Relaxed structures: PbTiO3

In PbTiO3, every Pb atom was replaced by Ge or Ba. Each began in the structure of PbTiO3, and the atoms and the lattice relaxed within its symmetry.

GeTiO3 (P4mm), unstable to distortion according to a learned potential, relaxed in PBEsol (ABINIT):
{"group": "P4mm", "cell": {"a": 3.715, "c": 4.47}, "sites": [["Ge", "1a", 0, 0, 0.1987], ["O", "1b", 0.5, 0.5, 0.9775], ["O", "2c", 0, 0.5, 0.4583], ["Ti", "1b", 0.5, 0.5, 0.5974]]}

BaTiO3 (P4mm), held on the lattice of PbTiO3, relaxed in PBEsol (ABINIT):
{"group": "P4mm", "cell": {"a": 3.87, "c": 4.195}, "sites": [["Ba", "1a", 0, 0, 0.0566], ["O", "1b", 0.5, 0.5, 0.0079], ["O", "2c", 0, 0.5, 0.5254], ["Ti", "1b", 0.5, 0.5, 0.575]]}

BaTiO3 (P4mm), held on the lattice of PbTiO3, relaxed in AM05 (VASP) (doubtful: it relaxed to a cell whose proportions differ from the given one's by over 8%):
{"group": "P4mm", "cell": {"a": 3.827, "c": 4.514}, "sites": [["Ba", "1a", 0, 0, 0.084], ["O", "1b", 0.5, 0.5, 0.9858], ["O", "2c", 0, 0.5, 0.5152], ["Ti", "1b", 0.5, 0.5, 0.59]]}
